Computed properties of Ti2Ru4AgAl3 (R3m)

This crystal was derived from Ti2Ru4PtAl3 (R3m; itself made from RuAl by substitution) by replacing Pt by Ag.

Quantum ESPRESSO relaxed the cell in PBE, with GBRV 1.5 ultrasoft PBE pseudopotentials, cutoffs of 50 Ry for the orbitals and 400 Ry for the density, and Gaussian smearing of 0.1 eV. A copy was also relaxed with the machine-learned potential PET-OMat-S and AM05 (VASP).

Computing times, on virtual CPUs of a shared server
Method | k-points | One run
PBE (Quantum ESPRESSO) | 8×8×8 | 4.8 min on 8 CPUs
AM05 (VASP) | 8×8×8 | not given
PET-OMat-S | n/a | under 1 s on 1 CPU
One run is the wall time to compute the 10-atom cell from scratch, at fixed geometry with those k-points, plus any analysis of its bands, orbitals and charges, which differs between methods.

Formation energy (eV/atom): PBE gives −0.603, PET-OMat-S gives −0.603, AM05 gives −0.604
Volume per atom (Å³): PBE gives 14.38, PET-OMat-S gives 14.37, AM05 gives 13.87
Bulk modulus (GPa): PET-OMat-S gives 182

It has no band gap in PBE.

At 0 K, PET-OMat-S finds no imaginary vibration in a supercell of 40 atoms.

The crystal is trigonal (R3m). Its primitive cell in POSCAR format:
Ti2Ru4AgAl3
1.0
0 3.7497 -2.1649
0 0 -4.3298
-8.8548 -1.2499 2.1649
Al Ti Ru Ag
3 2 4 1
Direct
0.6001 0.6001 0.8004
0.2034 0.2034 0.6103
0.3968 0.3968 0.1903
0.996 0.996 0.9879
0.8051 0.8051 0.4152
0.3002 0.3002 0.9006
0.8993 0.8993 0.6978
0.4986 0.4986 0.4959
0.7009 0.7009 0.1028
0.0996 0.0996 0.2988